Orthorhombic K2VO3F from first principles

The starting structure is that of K2PO3F (Pnma), with P replaced by V.

VASP relaxed the atoms and the lattice in PBE+U, with PBE PAW potentials (O, F, K_sv, V_pv), a 520 eV cutoff, Gaussian smearing of 0.05 eV, U = 3.25 eV on V d and 3×4×2 k-points along the computed cell's own vectors. r2SCAN was run once at that geometry, with no U, from the same starting spins. The spins are collinear and spin–orbit coupling is left out, so no moment has an orbital part. An atom's moment is the part within a sphere round it, so the atoms' moments needn't add up to the cell's.

Computing times, on virtual CPUs of a shared server
Method | k-points | Work | Runs | Total CPU time
PBE+U (VASP) | 3×4×2 | 1 cell of 28 atoms, relaxed | 4 | 4.2 h
r2SCAN (VASP) | 3×4×2 | 1 cell of 28 atoms, fixed geometry | 1 | 2.7 h
A total includes any relaxation, mostly from another method's geometry, and further runs for band edges, spin states, other properties or references, whose cells and meshes can differ.

The PBE+U formation energy is against the pure elements, each relaxed by the same method but with no U on V. It includes the fitted corrections of Wang et al. (2021) that the Materials Project uses: −0.687 eV for each O, −0.462 eV for each F and −1.700 eV for each V. In a test on known compounds, such values lay typically 0.05 eV per atom from measured enthalpies, and over 0.18 in one case of ten. It doesn't show whether the crystal is stable against other compounds.

The crystal is orthorhombic, Pnma (No. 62), with a = 8.063 Å, b = 6.344 Å, c = 10.462 Å. These and the sites are of the conventional cell, and the computed one has 28 atoms.

Element | Site | Position | Spin moment in PBE+U (μB) | Spin moment in r2SCAN (μB)
O | 4c | 0.1326, 3/4, 0.0214 | 0.00 | 0.00
O | 8d | 0.2469, 0.0306, 0.3077 | 0.00 | 0.00
F | 4c | 0.0143, 1/4, 0.4729 | 0.00 | 0.00
K | 4c | 0.0087, 1/4, 0.7353 | 0.00 | 0.00
K | 4c | 0.1887, 1/4, 0.0667 | 0.00 | 0.00
V | 4c | 0.2258, 1/4, 0.4004 | 0.00 | 0.00

Property | Method and value
Net spin moment of the 28-atom cell | PBE+U gives 0.00 μB, r2SCAN gives 0.01 μB
Formation energy | PBE+U gives −2.558 eV/atom
Volume | PBE+U gives 19.11 Å³ per atom

In PBE+U the state given has no atom with a moment of 0.1 μB or more, and a gap at the computed k-points. Its spins started with sizes of 3 μB on V. The crystal was first relaxed from a start with parallel spins, and two other patterns of signs were then tried at that geometry. Both ended with much the same moments as the first. An order that wasn't tried may lie lower. The relaxation kept the symmetry of the atoms and their starting spins. Any distortions of under 0.02 Å were then averaged out.